Relaxed structures: NbWS4

One point defect at a time was put into a sheet of NbWS4: Nb vacancy; W-on-Nb antisite. The perfect cell has 36 atoms. Its lattice was held, and the atoms relaxed.

A neutral Nb vacancy in a sheet of NbWS4, 36-atom cell, relaxed in PBE:
35
Lattice="5.6866 -9.8286 0 5.6866 9.8286 0 0 0 16.1413" pbc="T T F"
S 6.613 -4.965 6.544
S 3.83 -3.254 6.503
S 6.62 -1.674 6.535
S 0.927 -1.587 6.544
S 3.886 -0.03 6.466
S 9.473 0.001 6.492
S 3.886 3.306 6.466
S 9.473 3.275 6.492
S 6.62 4.95 6.535
S 3.83 6.53 6.503
S 6.539 -8.191 6.558
S 6.548 1.638 6.552
W 5.621 -6.576 8.071
Nb 2.881 -4.895 8.071
W 5.663 -3.298 8.071
Nb 8.568 -1.658 8.071
Nb 2.923 -1.56 8.071
W 5.639 -0.055 8.071
W 11.307 0.024 8.071
Nb 8.53 1.638 8.071
W 5.639 3.331 8.071
Nb 2.923 4.837 8.071
W 5.663 6.574 8.071
S 6.539 -8.191 9.583
S 6.613 -4.965 9.597
S 3.83 -3.254 9.638
S 6.62 -1.674 9.606
S 0.927 -1.587 9.597
S 9.473 0.001 9.649
S 6.548 1.638 9.589
S 9.473 3.275 9.649
S 6.62 4.95 9.606
S 3.83 6.53 9.638
S 3.886 -0.03 9.675
S 3.886 3.306 9.675

A neutral W-on-Nb antisite in a sheet of NbWS4, 36-atom cell, relaxed in PBE:
36
Lattice="5.6866 -9.8286 0 5.6866 9.8286 0 0 0 16.1413" pbc="T T F"
S 3.847 -6.552 6.508
S 6.598 -4.901 6.527
S 3.81 -3.256 6.509
S 6.591 -1.621 6.538
S 3.795 0.046 6.511
S 9.534 0 6.508
S 0.966 1.638 6.538
S 6.609 1.638 6.533
S 3.795 3.231 6.511
S 6.591 4.897 6.538
S 3.81 6.532 6.509
S 6.598 8.177 6.527
W 5.702 -6.549 8.071
Nb 2.874 -4.912 8.071
W 5.655 -3.26 8.071
Nb 2.845 -1.605 8.071
Nb 8.56 -1.64 8.071
W 0.016 -0.004 8.071
W 5.652 0.022 8.071
W 2.851 1.638 8.071
Nb 8.574 1.638 8.071
W 5.652 3.254 8.071
Nb 2.845 4.881 8.071
W 5.655 6.536 8.071
S 3.847 -6.552 9.633
S 6.598 -4.901 9.614
S 3.81 -3.256 9.633
S 6.591 -1.621 9.603
S 3.795 0.046 9.63
S 9.534 0 9.633
S 0.966 1.638 9.603
S 6.609 1.638 9.609
S 3.795 3.231 9.63
S 6.591 4.897 9.603
S 3.81 6.532 9.633
S 6.598 8.177 9.614
